Relaxed structures: Sn2Ge2SSe3

One point defect at a time was put into Sn2Ge2SSe3: Sn-on-S antisite; S-on-Sn antisite (next to 3 Se). The perfect cell has 32 atoms. Its lattice was held, and the atoms relaxed.

Sn2Ge2SSe3 (R3m), relaxed in PBE (GPAW):
{"group": "R3m", "cell": {"a": 4.073, "c": 41.892}, "sites": [["Ge", "3a", 0, 0, 0.4958], ["Ge", "3a", 0, 0, 0.75], ["S", "3a", 0, 0, 0.8737], ["Se", "3a", 0, 0, 0.1301], ["Se", "3a", 0, 0, 0.3843], ["Se", "3a", 0, 0, 0.6267], ["Sn", "3a", 0, 0, 0.2411], ["Sn", "3a", 0, 0, 0.9983]]}

A neutral Sn-on-S antisite in Sn2Ge2SSe3 (R3m), 32-atom cell, relaxed in PBE (GPAW):
{"group": "R3m", "cell": {"a": 8.145, "c": 41.892}, "sites": [["Ge", "3a", 0, 0, 0.4967], ["Ge", "3a", 0, 0, 0.7492], ["Ge", "9b", 0.0087, 0.5044, 0.7507], ["Ge", "9b", 0.013, 0.5065, 0.4947], ["S", "9b", 0.1717, 0.3434, 0.2085], ["Se", "3a", 0, 0, 0.1257], ["Se", "3a", 0, 0, 0.383], ["Se", "3a", 0, 0, 0.6268], ["Se", "9b", 0.0015, 0.5008, 0.1288], ["Se", "9b", 0.1679, 0.3358, 0.7172], ["Se", "9b", 0.1687, 0.3373, 0.9607], ["Sn", "3a", 0, 0, 0.2419], ["Sn", "3a", 0, 0, 0.8705], ["Sn", "3a", 0, 0, 0.9981], ["Sn", "9b", 0.0026, 0.5013, 0.9997], ["Sn", "9b", 0.0111, 0.5055, 0.2425]]}

A neutral S-on-Sn antisite (next to 3 Se) in Sn2Ge2SSe3 (R3m), 32-atom cell, relaxed in PBE (GPAW):
32
Lattice="8.1453 0 0 4.0727 7.0541 0 -4.0727 -2.3514 13.9641" pbc="T T T"
Sn 6.205 3.595 0.113
Se 8.182 2.407 1.987
Se 6.164 5.902 1.987
Se 4.053 2.353 2.19
Se 10.123 5.858 2.304
Ge 2.013 1.175 3.344
Ge 8.073 4.674 3.453
Ge 5.945 1.037 3.663
Ge 3.859 4.649 3.663
Se 4.133 0.064 5.431
Se 2.111 3.566 5.431
Se -0.008 0.008 5.477
Se 6.113 3.542 5.571
Ge 4.012 2.329 6.824
Ge 10.199 5.901 6.776
Ge 8.008 2.29 6.945
Ge 5.976 5.809 6.945
S 6.329 1.218 8.672
S 2.152 1.255 8.719
S 8.147 4.716 8.72
S 4.208 4.891 8.672
Sn 6.138 3.556 10.084
Sn 0.002 0.014 10.221
Sn 4.081 0.002 10.184
Sn 2.032 3.553 10.184
Se 2.167 -1.205 12.171
Se -1.884 -1.075 12.201
Se 0.029 2.498 12.171
Se 4.062 2.358 12.37
S 7.548 4.371 13.377
Sn -0.069 -2.335 13.945
Sn 6.078 1.127 13.945
